Crystal record: W2MoSi5Ge (P1)

W2MoSi5Ge was modelled from W2MoSi6 (C222; itself made from WSi2 by substitution) by replacing 16.7% of the Si by Ge in an ordered pattern.

VASP relaxed the cell in PBE, with PBE PAW potentials (Si, Ge_d, Mo_sv, W_sv), a 500 eV cutoff, Gaussian smearing of 0.02 eV. That geometry also served for the hybrid HSEsol (VASP). A copy was also relaxed with the machine-learned potential PET-MAD-S 1.6.

Computing times, on virtual CPUs of a shared server
Method | k-points | One run
PBE (VASP) | 6×6×4 | 2.9 min on 2 CPUs
HSEsol (VASP) | 4×4×2 | 7.7 min on 8 CPUs
PET-MAD-S 1.6 | n/a | under 1 s on 1 CPU
One run is the wall time to compute the 9-atom cell from scratch, at fixed geometry with those k-points, plus any analysis of its bands, orbitals and charges, which differs between methods.

Spin-orbit coupling is left out of the properties listed below, though the crystal holds W.

The crystal is triclinic (P1). Its primitive cell in JSON:
{"lattice_angstrom": [[2.3285, -4.0378, -0.0124], [2.3213, 4.0337, 0.007], [-0.0077, 0.0161, 6.6656]], "species": ["Ge", "Si", "Si", "Si", "Si", "Si", "Mo", "W", "W"], "fractional": [[0.835, 0.6717, 0.6677], [0.1688, 0.8402, 0.0049], [0.6694, 0.8376, 0.3277], [0.1654, 0.3299, 0.6672], [0.8377, 0.1633, 0.9989], [0.3279, 0.1649, 0.3337], [0.4956, 0.4966, 0.0027], [0.0009, 0.4969, 0.3306], [0.4993, 0.999, 0.6666]]}

Property | PBE | HSEsol | PET-MAD-S 1.6
Band gap (eV) | 0.00 | 0.29 | n/a
Formation energy (eV/atom) | −0.250 | n/a | −0.217
Volume per atom (Å³) | 13.90 | n/a | 13.53
Bulk modulus (GPa) | n/a | n/a | 193

It has no band gap in PBE.

At 0 K, PET-MAD-S 1.6 finds no imaginary vibration in a supercell of 72 atoms. Its PBE energy of mixing from W2MoSi6 and W2MoGe6 in the C222 structure is +18 meV/atom.